Crystal record: Ta4W3Ir (Pmmm)

The starting structure is a calculated one from the Alexandria database (agm006060181).

We optimised the atoms and lattice with plane-wave r2SCAN in our DFT code, keeping the symmetry. For comparison we relaxed it with PBEsol (our DFT code), the machine-learned potential PET-MAD-S 1.6 and TPSS (VASP).

Computing times, on virtual CPUs of a shared AMD EPYC server
Method | k-points | One run
r2SCAN (our DFT code) | 11×8×4 | 77 s on 1 CPU
r2SCAN (VASP) | 11×8×4 | not given
PBEsol (our DFT code) | 11×8×4 | 55 s on 1 CPU
TM (VASP) | 11×8×4 | not given
TPSS (VASP) | 11×8×4 | not given
HSE06 (our DFT code) | 10×8×4 | 53 s on 8 CPUs
HSE12s (our DFT code) | 10×8×4 | 50 s on 8 CPUs
PET-MAD-S 1.6 | n/a | under 1 s on 1 CPU
One run is the wall time to compute the 8-atom cell from scratch, at fixed geometry with those k-points, plus any analysis of its bands, orbitals and charges, which differs between methods.

The density of states is a broadened average over interpolated bands, and can be 20% or more from the value at the Fermi level itself.

data_Ta4W3Ir
_symmetry_space_group_name_H-M 'Pmmm'
_symmetry_Int_Tables_number 47
_cell_length_a 3.239
_cell_length_b 4.543
_cell_length_c 9.034
_cell_angle_alpha 90
_cell_angle_beta 90
_cell_angle_gamma 90
loop_
_atom_site_label
_atom_site_fract_x
_atom_site_fract_y
_atom_site_fract_z
Ta1 0 0 0
Ta2 0 0 0.5
Ta3 0 0.5 0.2501
W1 0.5 0.5 0
W2 0.5 0 0.2542
Ir1 0.5 0.5 0.5

At 0 K, PBEsol finds no imaginary vibration at the zone centre, though PET-MAD-S 1.6 finds it unstable, with imaginary vibration in a supercell of 64 atoms (down to 43i cm⁻¹).

Property | Method and value
Formation energy (eV/atom) | r2SCAN gives −0.268, PBEsol gives −0.238, PET-MAD-S 1.6 gives −0.233, TPSS gives −0.233
Bulk modulus (GPa) | PBEsol gives 273, PET-MAD-S 1.6 gives 197
Density of states within 0.4 eV of E_F (states/eV per atom) | r2SCAN gives 0.49, PBEsol gives 0.52, TPSS gives 0.53
Shear modulus (GPa) | PBEsol gives 111, PET-MAD-S 1.6 gives 81